Relaxed structures: In3Al2PAs4

Films of In3Al2PAs4 with (100) faces were cut to different thicknesses. Each has the bulk's composition, and bare surfaces. Indices refer to the conventional cell of the ordered crystal (Imm2). On the tetragonal axes of the simpler crystal in which P and As aren't told apart, (100) is of the type {100}. The in-plane lattice was held at the bulk's, and all atoms relaxed.

In3Al2PAs4 (Imm2), relaxed in r2SCAN+D3(BJ):
{"group": "Imm2", "cell": {"a": 4.138, "b": 4.149, "c": 29.325}, "sites": [["Al", "2b", 0, 0.5, 0.0516], ["Al", "2b", 0, 0.5, 0.251], ["As", "2a", 0, 0, 0.006], ["As", "2a", 0, 0, 0.2057], ["As", "2a", 0, 0, 0.398], ["As", "2a", 0, 0, 0.5973], ["In", "2b", 0, 0.5, 0.4516], ["In", "2b", 0, 0.5, 0.6514], ["In", "2b", 0, 0.5, 0.8442], ["P", "2a", 0, 0, 0.7933]]}

The (100) surface of In3Al2PAs4 (Imm2), 4.1 Å film, relaxed in HSE06:
20
Lattice="4.1718 0 0 0 29.4096 0 0 0 15.0724" pbc="T T F"
As 2.086 2.635 6.076
As 2.086 26.463 6.089
As 2.086 14.282 6.236
As 2.086 8.591 6.368
P 2.086 20.446 6.515
In 0 25.315 7.113
In 0 1.551 7.177
Al 0 7.612 7.248
Al 0 13.403 7.242
In 0 19.398 7.436
In 2.086 4.693 7.636
Al 2.086 22.317 7.824
Al 2.086 28.107 7.83
In 2.086 16.256 7.895
In 2.086 10.61 7.959
P 0 5.741 8.557
As 0 23.295 8.704
As 0 28.987 8.837
As 0 11.758 8.984
As 0 17.34 8.997

The (100) surface of In3Al2PAs4 (Imm2), 4.1 Å film, relaxed in PBEsol:
20
Lattice="4.1611 0 0 0 29.317 0 0 0 15.0724" pbc="T T F"
As 2.081 26.26 6.087
As 2.081 2.698 6.242
As 2.081 8.531 6.24
As 2.081 14.153 6.251
P 2.081 20.509 6.393
Al 0 7.613 7.212
In 0 25.172 7.191
In 0 1.583 7.316
Al 0 13.304 7.293
In 0 19.434 7.3
In 2.081 4.776 7.772
In 2.081 16.242 7.756
Al 2.081 27.962 7.779
In 2.081 10.514 7.881
Al 2.081 22.271 7.861
P 0 5.85 8.679
As 0 17.356 8.83
As 0 23.189 8.832
As 0 28.811 8.821
As 0 11.601 8.985

The (100) surface of In3Al2PAs4 (Imm2), 4.1 Å film, relaxed in r2SCAN:
20
Lattice="4.1674 0 0 0 29.4762 0 0 0 15.0724" pbc="T T F"
As 2.084 2.639 6.068
As 2.084 26.532 6.102
As 2.084 14.321 6.24
As 2.084 8.601 6.389
P 2.084 20.482 6.516
In 0 25.377 7.118
In 0 1.56 7.177
Al 0 13.441 7.236
Al 0 7.625 7.259
In 0 19.434 7.443
In 2.084 4.696 7.629
Al 2.084 22.363 7.813
Al 2.084 28.179 7.836
In 2.084 16.298 7.895
In 2.084 10.639 7.954
P 0 5.744 8.556
As 0 23.339 8.683
As 0 29.06 8.832
As 0 11.794 8.971
As 0 17.377 9.005

The (100) surface of In3Al2PAs4 (Imm2), 4.1 Å film, relaxed in r2SCAN+D3(BJ):
20
Lattice="4.1478 0 0 0 29.3348 0 0 0 15.0724" pbc="T T F"
As 2.074 2.623 6.066
As 2.074 26.408 6.081
As 2.074 14.24 6.228
As 2.074 8.573 6.367
P 2.074 20.397 6.509
In 0 25.255 7.112
In 0 1.542 7.182
Al 0 7.595 7.247
Al 0 13.366 7.239
In 0 19.342 7.441
In 2.074 4.675 7.632
Al 2.074 22.262 7.826
Al 2.074 28.034 7.834
In 2.074 16.209 7.89
In 2.074 10.587 7.96
P 0 5.73 8.564
As 0 23.24 8.706
As 0 28.907 8.844
As 0 11.74 8.992
As 0 17.291 9.007

The (100) surface of In3Al2PAs4 (Imm2), 6.2 Å film, relaxed in HSE06:
30
Lattice="4.1718 0 0 0 29.4096 0 0 0 17.1449" pbc="T T F"
As 2.086 3.096 6.165
As 2.086 8.629 6.221
As 2.086 14.477 6.215
As 2.086 26.66 6.307
P 2.086 20.76 6.422
In 0 1.703 6.808
Al 0 7.515 6.915
Al 0 13.346 6.88
In 0 19.437 6.867
In 0 25.236 6.856
In 2.086 4.306 8.572
P 0 5.843 8.572
In 2.086 9.938 8.572
As 0 11.577 8.572
In 2.086 15.78 8.572
As 0 17.413 8.572
Al 2.086 21.823 8.572
As 0 23.224 8.572
Al 2.086 27.731 8.572
As 0 29.144 8.572
Al 0 7.515 10.23
In 0 1.703 10.337
Al 0 13.346 10.265
In 0 19.437 10.278
In 0 25.236 10.289
P 2.086 20.76 10.723
As 2.086 26.66 10.838
As 2.086 8.629 10.924
As 2.086 14.477 10.93
As 2.086 3.096 10.98

The (100) surface of In3Al2PAs4 (Imm2), 6.2 Å film, relaxed in PBEsol:
30
Lattice="4.1611 0 0 0 29.317 0 0 0 17.1449" pbc="T T F"
As 2.081 3.102 6.16
As 2.081 8.612 6.21
As 2.081 14.438 6.209
As 2.081 26.589 6.299
P 2.081 20.704 6.411
In 0 1.712 6.83
Al 0 7.496 6.927
Al 0 13.306 6.898
In 0 19.381 6.89
In 0 25.169 6.879
In 2.081 4.274 8.572
P 0 5.809 8.572
In 2.081 9.873 8.572
As 0 11.517 8.572
In 2.081 15.702 8.572
As 0 17.341 8.572
Al 2.081 21.736 8.572
As 0 23.141 8.572
Al 2.081 27.629 8.572
As 0 29.046 8.572
Al 0 7.496 10.217
Al 0 13.306 10.247
In 0 1.712 10.315
In 0 19.381 10.255
In 0 25.169 10.266
P 2.081 20.704 10.734
As 2.081 26.589 10.846
As 2.081 8.612 10.935
As 2.081 14.438 10.936
As 2.081 3.102 10.984

The (100) surface of In3Al2PAs4 (Imm2), 6.2 Å film, relaxed in r2SCAN:
30
Lattice="4.1674 0 0 0 29.4762 0 0 0 17.1449" pbc="T T F"
As 2.084 3.112 6.164
As 2.084 8.644 6.22
As 2.084 14.493 6.216
As 2.084 26.728 6.311
P 2.084 20.809 6.424
In 0 1.715 6.808
Al 0 7.531 6.908
Al 0 13.365 6.875
In 0 19.478 6.871
In 0 25.3 6.859
In 2.084 4.319 8.572
P 0 5.865 8.572
In 2.084 9.955 8.572
As 0 11.602 8.572
In 2.084 15.802 8.572
As 0 17.443 8.572
Al 2.084 21.877 8.572
As 0 23.278 8.572
Al 2.084 27.805 8.572
As 0 29.216 8.572
Al 0 7.531 10.237
In 0 1.715 10.337
Al 0 13.365 10.27
In 0 19.478 10.274
In 0 25.3 10.286
P 2.084 20.809 10.721
As 2.084 26.728 10.833
As 2.084 8.644 10.925
As 2.084 14.493 10.929
As 2.084 3.112 10.981

The (100) surface of In3Al2PAs4 (Imm2), 6.2 Å film, relaxed in r2SCAN+D3(BJ):
30
Lattice="4.1478 0 0 0 29.3348 0 0 0 17.1449" pbc="T T F"
As 2.074 3.109 6.159
As 2.074 8.607 6.215
As 2.074 14.425 6.211
As 2.074 26.61 6.309
P 2.074 20.714 6.421
In 0 1.708 6.805
Al 0 7.493 6.904
Al 0 13.294 6.872
In 0 19.378 6.87
In 0 25.177 6.858
In 2.074 4.293 8.572
P 0 5.838 8.572
In 2.074 9.897 8.572
As 0 11.543 8.572
In 2.074 15.714 8.572
As 0 17.354 8.572
Al 2.074 21.768 8.572
As 0 23.167 8.572
Al 2.074 27.671 8.572
As 0 29.081 8.572
Al 0 7.493 10.241
In 0 1.708 10.339
Al 0 13.294 10.273
In 0 19.378 10.275
In 0 25.177 10.287
P 2.074 20.714 10.724
As 2.074 26.61 10.836
As 2.074 8.607 10.93
As 2.074 14.425 10.933
As 2.074 3.109 10.986

The (100) surface of In3Al2PAs4 (Imm2), 8.3 Å film, relaxed in HSE06:
40
Lattice="4.1718 0 0 0 29.4096 0 0 0 19.2173" pbc="T T F"
As 2.086 14.243 6.112
P 2.086 20.753 6.074
As 2.086 26.827 6.168
As 2.086 3.254 6.404
As 2.086 8.506 6.512
In 0 19.495 6.674
In 0 25.432 6.795
Al 0 13.256 6.99
In 0 1.88 7.112
Al 0 7.504 7.378
Al 2.086 21.932 8.112
In 2.086 15.87 8.208
As 0 17.47 8.303
As 0 23.296 8.274
Al 2.086 27.859 8.399
In 2.086 10.04 8.672
As 0 29.212 8.68
In 2.086 4.418 8.781
As 0 11.649 8.812
P 0 5.906 9.084
P 2.086 20.611 10.133
In 0 19.122 10.437
As 2.086 26.353 10.405
As 2.086 14.507 10.537
In 0 24.744 10.546
Al 0 13.154 10.818
As 2.086 2.765 10.914
As 2.086 8.592 10.943
In 0 1.166 11.01
Al 0 7.227 11.105
Al 2.086 22.209 11.839
In 2.086 16.585 12.105
Al 2.086 27.96 12.227
In 2.086 10.727 12.422
In 2.086 4.79 12.543
As 0 23.21 12.705
As 0 17.959 12.814
As 0 12.123 13.05
P 0 6.048 13.143
As 0 28.948 13.105

The (100) surface of In3Al2PAs4 (Imm2), 8.3 Å film, relaxed in PBEsol:
40
Lattice="4.1611 0 0 0 29.317 0 0 0 19.2173" pbc="T T F"
P 2.081 20.693 6.008
As 2.081 14.164 6.086
As 2.081 26.792 6.164
As 2.081 3.283 6.469
As 2.081 8.462 6.548
In 0 19.443 6.646
In 0 25.395 6.81
Al 0 13.192 7
In 0 1.907 7.192
Al 0 7.47 7.443
Al 2.081 21.863 8.051
In 2.081 15.798 8.166
As 0 17.397 8.244
As 0 23.223 8.227
Al 2.081 27.777 8.413
In 2.081 9.981 8.709
As 0 29.122 8.719
As 0 11.59 8.827
In 2.081 4.397 8.861
P 0 5.88 9.159
P 2.081 20.539 10.058
In 0 19.055 10.356
As 2.081 26.248 10.39
As 2.081 14.464 10.499
In 0 24.639 10.508
Al 0 13.118 10.804
As 2.081 2.738 10.974
As 2.081 8.565 10.99
In 0 1.139 11.051
Al 0 7.205 11.166
Al 2.081 22.128 11.775
In 2.081 16.566 12.026
Al 2.081 27.85 12.218
In 2.081 10.737 12.407
In 2.081 4.784 12.571
As 0 17.941 12.748
As 0 23.121 12.669
As 0 12.133 13.054
As 0 28.823 13.132
P 0 6.035 13.21

The (100) surface of In3Al2PAs4 (Imm2), 8.3 Å film, relaxed in r2SCAN:
40
Lattice="4.1674 0 0 0 29.4762 0 0 0 19.2173" pbc="T T F"
As 2.084 14.253 6.111
P 2.084 20.804 6.056
As 2.084 26.908 6.175
As 2.084 3.277 6.43
As 2.084 8.517 6.535
In 0 19.538 6.655
In 0 25.502 6.788
Al 0 13.266 6.98
In 0 1.895 7.132
Al 0 7.512 7.388
Al 2.084 21.988 8.092
In 2.084 15.896 8.195
As 0 23.351 8.248
As 0 17.502 8.274
Al 2.084 27.929 8.408
In 2.084 10.057 8.691
As 0 29.28 8.685
In 2.084 4.425 8.813
As 0 11.674 8.811
P 0 5.925 9.105
P 2.084 20.663 10.113
In 0 19.164 10.404
As 2.084 26.412 10.406
As 2.084 14.542 10.532
In 0 24.795 10.526
Al 0 13.19 10.809
As 2.084 2.764 10.943
In 0 1.158 11.022
As 2.084 8.613 10.969
Al 0 7.25 11.125
Al 2.084 22.25 11.829
In 2.084 16.633 12.085
Al 2.084 28.004 12.237
In 2.084 10.764 12.43
In 2.084 4.8 12.562
As 0 23.255 12.682
As 0 18.015 12.788
As 0 12.169 13.042
As 0 28.991 13.106
P 0 6.066 13.161

The (100) surface of In3Al2PAs4 (Imm2), 8.3 Å film, relaxed in r2SCAN+D3(BJ):
40
Lattice="4.1478 0 0 0 29.3348 0 0 0 19.2173" pbc="T T F"
As 2.074 14.2 6.116
P 2.074 20.709 6.076
As 2.074 26.769 6.17
As 2.074 3.261 6.401
As 2.074 8.486 6.513
In 0 19.442 6.683
In 0 25.367 6.798
Al 0 13.21 6.986
In 0 1.88 7.113
Al 0 7.48 7.368
Al 2.074 21.878 8.115
In 2.074 15.817 8.213
As 0 17.42 8.308
As 0 23.237 8.275
Al 2.074 27.789 8.399
In 2.074 10.01 8.675
As 0 29.138 8.675
In 2.074 4.401 8.783
As 0 11.625 8.816
P 0 5.897 9.083
P 2.074 20.564 10.134
In 0 19.068 10.434
As 2.074 26.292 10.402
As 2.074 14.471 10.542
In 0 24.677 10.542
Al 0 13.121 10.818
As 2.074 2.752 10.909
As 2.074 8.569 10.942
In 0 1.15 11.004
Al 0 7.21 11.102
Al 2.074 22.147 11.849
In 2.074 16.548 12.104
Al 2.074 27.878 12.231
In 2.074 10.7 12.419
In 2.074 4.775 12.535
As 0 23.154 12.705
As 0 17.929 12.817
As 0 12.102 13.047
P 0 6.042 13.142
As 0 28.867 13.101
